Computed properties of Ba2SrCa2InAl5 (P3m1)

This crystal was modelled from Sr3Ca2InAl5 (P-6m2) by replacing 66.7% of the Sr by Ba in an ordered pattern.

Method
The geometry is from r2SCAN (VASP, 520 eV cutoff) under symmetry constraints. Values from PBEsol (GPAW) and the machine-learned potential PET-OMat-S follow a separate relaxation.

Computing times, on virtual CPUs of a shared Intel Xeon server
Method | k-points | One run
r2SCAN (VASP) | 7×7×3 | not given
r2SCAN (GPAW) | 7×7×3 | 13 min on 8 CPUs
PBEsol (GPAW) | 7×7×3 | 3 min on 2 CPUs
mBEEF (VASP) | 7×7×3 | not given
PET-OMat-S | n/a | under 1 s on 1 CPU
One run is the wall time to compute the 11-atom cell from scratch, at fixed geometry with those k-points, plus any analysis of its bands, orbitals and charges, which differs between methods.

The density of states is a broadened average over interpolated bands, and can be 20% or more from the value at the Fermi level itself.

Structure
The crystal is trigonal (P3m1). Its primitive cell in JSON:
{"lattice_angstrom": [[5.863, 0.0, 0.0], [-2.9315, 5.0775, 0.0], [0.0, 0.0, 10.9747]], "species": ["Al", "Al", "Al", "Al", "Al", "Ca", "Ca", "Ba", "Ba", "Sr", "In"], "fractional": [[0.0, 0.0, 0.3133], [0.0, 0.0, 0.6934], [0.827, 0.173, 0.5036], [0.346, 0.173, 0.5036], [0.827, 0.654, 0.5036], [0.6667, 0.3333, 0.2048], [0.6667, 0.3333, 0.7983], [0.0, 0.0, 0.9999], [0.3333, 0.6667, 0.3246], [0.3333, 0.6667, 0.6679], [0.3333, 0.6667, 0.9871]]}

Stability
At 0 K, PET-OMat-S finds no imaginary vibration in a supercell of 44 atoms.

Properties
Method | Formation energy (eV/atom) | Volume per atom (Å³) | Bulk modulus (GPa) | Density of states within 0.4 eV of E_F (states/eV per atom)
r2SCAN | −0.297 | 29.70 | n/a | 0.56
PBEsol | −0.258 | 28.67 | n/a | 0.59
PET-OMat-S | −0.257 | 30.14 | 29 | n/a

It has no band gap in r2SCAN.